Computed properties of NiAuAl2 (R3m)

NiAuAl2 was derived from NiAgAl2 (R3m; itself made from Al by substitution) by replacing Ag by Au.

We optimised the atoms and lattice with plane-wave r2SCAN in our DFT code, keeping the symmetry. For comparison we relaxed it with the hybrid HSE06 (our DFT code) and PBEsol (our DFT code).

Computing times, on virtual CPUs of a shared AMD EPYC server
Method | k-points | One run
r2SCAN (our DFT code) | 14×14×14 | 91 s on 1 CPU
r2SCAN (VASP) | 14×14×14 | not given
PBEsol (our DFT code) | 14×14×14 | 60 s on 1 CPU
r2SCAN+rVV10 (our DFT code) | 14×14×14 | 67 s on 1 CPU
HSE06 (our DFT code) | 11×11×11 | 42 s on 8 CPUs
HSE12s+SOC (our DFT code) | 11×11×11 | 2.3 min on 16 CPUs
PBEsol+DMFT (w2dynamics) | 14×14×14 | not given
One run is the wall time to compute the 4-atom cell from scratch, at fixed geometry with those k-points, plus any analysis of its bands, orbitals and charges, which differs between methods. DMFT's k-points and times are for primitive cells, which can have fewer atoms, and one run covers its bands and all the iterations of its loop.

The properties listed below are for a state with no moment on Ni. HSE06 tends to make a metal's bands too wide and its moments too large, so a GGA is often nearer to measurement. The density of states is a broadened average over interpolated bands, and can be 20% or more from the value at the Fermi level itself.

Property | Method and value
Formation energy (eV/atom) | r2SCAN gives −0.127, HSE06 gives −0.146, PBEsol gives −0.154
Volume per atom (Å³) | r2SCAN gives 14.76, HSE06 gives 14.87, PBEsol gives 14.67
Bulk modulus (GPa) | PBEsol gives 128
Density of states at E_F (states/eV per atom) | r2SCAN gives 0.46, HSE06 gives 0.30, PBEsol gives 0.50
Shear modulus (GPa) | PBEsol gives 39
Debye temperature from elasticity (K) | PBEsol gives 289

It has no band gap in r2SCAN. It has none in HSE06 or HSE12s+SOC either. VdW-DF2 in the program VASP disagrees on the volume per atom, giving 16.71 Å³. RPA@r2SCAN in the program VASP has no result, as it didn't converge within the allowed steps. Dynamical mean-field theory (PBEsol+DMFT in w2dynamics; U = 8.5 eV and J = 0.93 eV on Ni d) describes the paramagnet at 600 K. Such results depend on U and J. The paramagnet is a Fermi liquid. It has a mass enhancement of 1.3 and no large unscreened d moment.

At 0 K, r2SCAN finds no imaginary vibration at the zone centre, though the machine-learned potential PET-OMat-S finds a vibration that is very soft or unstable.

{"space_group": "R3m (No. 160, hexagonal axes)", "abc_angstrom": [2.865, 2.865, 24.901], "angles": [90, 90, 120], "sites": [["Al", "3a", 0, 0, 0.0001], ["Al", "3a", 0, 0, 0.2422], ["Ni", "3a", 0, 0, 0.5053], ["Au", "3a", 0, 0, 0.7523]]}